Crystal record: B2Al4N3As3 (Cm)

This crystal was built from Ga2Al4N3As3 (Cm; itself made from AlN by substitution) by replacing Ga by B.

Method
VASP relaxed the cell in r2SCAN, with PBE PAW potentials (B, N, Al, As), a 520 eV cutoff, Gaussian smearing of 0.1 eV. A copy was also relaxed with PBEsol (VASP) and the machine-learned potential PET-OMAD-S.

Computing times, on virtual CPUs of a shared AMD EPYC server
Method | k-points | One run
r2SCAN (VASP) | 9×9×4 | 4.1 min on 4 CPUs
PBEsol (VASP) | 9×9×4 | 3.6 min on 2 CPUs
PET-OMAD-S | n/a | under 1 s on 1 CPU
One run is the wall time to compute the 12-atom cell from scratch, at fixed geometry with those k-points, plus any analysis of its bands, orbitals and charges, which differs between methods.

An atom moved by 1.2 Å as the cell relaxed, so its bonds may not be those that it was built with. A machine-learned potential finds that this structure, once disturbed, distorts and gains at least 98 meV per atom. The density of states is a broadened average over interpolated bands, and can be 20% or more from the value at the Fermi level itself.

Properties
Method | Formation energy (eV/atom) | Volume per atom (Å³) | Density of states within 0.4 eV of E_F (states/eV per atom)
r2SCAN | −0.432 | 14.96 | 0.17
PBEsol | −0.328 | 14.92 | 0.24
PET-OMAD-S | −0.357 | 14.91 | n/a

It has no band gap in r2SCAN.

Stability
At 0 K, PET-OMAD-S finds it unstable, with imaginary vibration at the zone centre (down to 261i cm⁻¹).

Structure
Monoclinic, Cm (No. 8), with a = 14.067 Å, b = 3.314 Å, c = 7.835 Å, β = 100.6°
N 2a (0.9976, 0, 0.807), 2a (0.6470, 0, 0.676), 2a (0.6058, 0, 0.083)
Al 2a (0.3768, 0, 0.272), 2a (0.0702, 0, 0.644), 2a (0.4872, 0, 0.903), 2a (0.6975, 0, 0.930)
B 2a (0.7024, 0, 0.540), 2a (0.1072, 0, 0.187)
As 2a (0.2314, 0, 0.407), 2a (0.9969, 0, 0.340), 2a (0.3201, 0, 0.970)